Computed properties of Ti2CdSi (Pmmm)

The starting structure is that of TiGa (P4/mmm), with Ga replaced by equal parts of Cd and Si in one ordered arrangement.

Structure relaxed by PBEsol in the program VASP. Relaxed separately: r2SCAN (our DFT code).

Computing times, on virtual CPUs of a shared Intel Xeon (Granite Rapids) server
Method | k-points | One run
PBEsol (VASP) | 12×9×6 | not given
r2SCAN (our DFT code) | 12×9×6 | 50 s on 1 CPU
One run is the wall time to compute the 4-atom cell from scratch, at fixed geometry with those k-points, plus any analysis of its bands, orbitals and charges, which differs between methods.

A machine-learned potential finds that this structure, once disturbed, distorts and gains at least 10 meV per atom. The density of states is a broadened average over interpolated bands, and can be 20% or more from the value at the Fermi level itself. The Fermi velocity is from interpolated bands, which at times puts it 10 to 20% too low. The k-mesh alone can make changes of about 3% in the density of states, so its trend here is hardly resolved.

Property | PBEsol | r2SCAN
Formation energy (eV/atom) | −0.305 | −0.264
Volume per atom (Å³) | 15.99 | 16.39
Density of states at E_F (states/eV per atom) | 0.91 | 0.79
Highest phonon at Γ (cm⁻¹) | 314 | n/a
Mean Fermi velocity (10⁵ m/s) | 2.4 | 2.6

It has no band gap in PBEsol, and the states at the Fermi level are mainly Ti d. The machine-learned potential SevenNet-l3i5 has no result, as it relaxes the parent to another structure.

At 0 K, PBEsol finds it unstable against strain.

The crystal is orthorhombic (Pmmm). Its primitive cell in extended XYZ format, in Å:
4
Lattice="0 2.8682 0 3.8073 0 0 0 0 -5.8574" pbc="T T T"
Si 0 0 -2.929
Ti 1.904 1.434 -1.607
Ti 1.904 1.434 -4.25
Cd 0 0 0